Crystal record: Ca3OTe2 (P-3m1)

Ca3OTe2 was built from Ca3STe2 (P-3m1) by replacing S by O.

The geometry is from HSE06 (our DFT code, 420 eV cutoff) under symmetry constraints. Single-point runs followed with rSCAN (GPAW). Values from r2SCAN (our DFT code) and the machine-learned potential SevenNet-0 follow a separate relaxation.

Computing times, on virtual CPUs of a shared AMD EPYC server
Method | k-points | One run
HSE06 (our DFT code) | 7×7×3 | 48 s on 2 CPUs
r2SCAN (our DFT code) | 7×7×3 | 25 s on 1 CPU
MVS (VASP) | 7×7×3 | not given
rSCAN (GPAW) | 7×7×3 | not given
M06-SX (VASP) | 4×4×2 | not given
SevenNet-0 | n/a | under 1 s on 1 CPU
One run is the wall time to compute the 6-atom cell from scratch, at fixed geometry with those k-points, plus any analysis of its bands, orbitals and charges, which differs between methods. Semilocal runs correct the energies, forces and stresses of M06-SX (VASP) for a coarse k-mesh, and a single run's time leaves them out.

A machine-learned potential finds that this structure, once disturbed, distorts and gains at least 107 meV per atom. Spin-orbit coupling is left out of the properties listed below, though the crystal holds Te.

Property | HSE06 | r2SCAN | SevenNet-0 | rSCAN
Band gap (eV) | 1.84 | 1.45 | n/a | 1.40
Formation energy (eV/atom) | −1.912 | −2.036 | −1.847 | n/a
Volume per atom (Å³) | 25.28 | 25.28 | 25.90 | n/a
Harmonic-mean electron mass (m_e) | 0.390 | 0.419 | n/a | 0.420
Harmonic-mean hole mass (m_e) | 0.35 | 0.38 | n/a | 0.37
Highest TO phonon at Γ (cm⁻¹) | n/a | n/a | 271 | n/a

In HSE06 the gap is indirect. PBEsol in our DFT code disagrees on the band gap, giving 0.85 eV.

At 0 K, HSE06 finds it unstable against strain.

The crystal is trigonal (P-3m1). Its primitive cell in POSCAR format:
Ca3OTe2
1.0
4.1031 0 0
-2.0515 3.5534 0
0 0 10.4048
O Ca Te
1 3 2
Direct
0 0 0.5
0 0 0
0.3333 0.6667 0.3792
0.6667 0.3333 0.6208
0.3333 0.6667 0.8106
0.6667 0.3333 0.1894